Computed properties of CoAg2Cu (P-6m2)

The starting structure is that of Ag (P6_3/mmc), with 1/4 of the Ag replaced by Cu and 1/4 of the Ag replaced by Co in one ordered arrangement.

We optimised the atoms and lattice with plane-wave PBE in GPAW, keeping the symmetry. We then ran r2SCAN (VASP) and WC (Quantum ESPRESSO) on the result. For comparison we relaxed it with the machine-learned potential PET-OMat-S.

Computing times, on virtual CPUs of a shared server
Method | k-points | One run
PBE (GPAW) | 16×16×4 | 2.5 min on 6 CPUs
WC (Quantum ESPRESSO) | 16×16×4 | not given
r2SCAN (VASP) | 16×16×4 | not given
PET-OMat-S | n/a | under 1 s on 1 CPU
One run is the wall time to compute the 4-atom cell from scratch, at fixed geometry with those k-points, plus any analysis of its bands, orbitals and charges, which differs between methods.

The Fermi velocity is from interpolated bands, which at times puts it 10 to 20% too low. The density of states is a broadened average over interpolated bands, and can be 20% or more from the value at the Fermi level itself. Bulk CoAg2Cu was computed with parallel spins. At its relaxed geometry under PBE, the lower of two antiparallel starts ends within 15 meV per magnetic atom, so the true order is left open. The k-mesh alone can make changes of about 3% in the density of states, so its trend here is hardly resolved.

Hexagonal, P-6m2 (No. 187), with a = 2.758 Å, c = 8.994 Å
Co 1a (0, 0, 0)
Cu 1d (1/3, 2/3, 1/2)
Ag 2i (2/3, 1/3, 0.250)

Property | Method and value
Formation energy (eV/atom) | PBE gives 0.285, PET-OMat-S gives 0.288
Spin moment per atom (μB) | PBE gives 0.44, r2SCAN gives 0.51, WC gives 0.45
Volume per atom (Å³) | PBE gives 14.82, PET-OMat-S gives 14.72
Bulk modulus (GPa) | PET-OMat-S gives 118
Density of states at E_F (states/eV per atom) | PBE gives 0.69, r2SCAN gives 0.43, WC gives 0.79
Mean Fermi velocity (10⁵ m/s) | PBE gives 4.5, r2SCAN gives 6.5, WC gives 4.2

It has no band gap in PBE, and the states at the Fermi level are mainly Co d. In Quantum ESPRESSO, PBE gives a density of states at E_F of 0.75 states/eV per atom.

At 0 K, PET-OMat-S finds it unstable, with imaginary vibration in a supercell of 64 atoms (down to 28i cm⁻¹). In PBE it is unstable against its elements.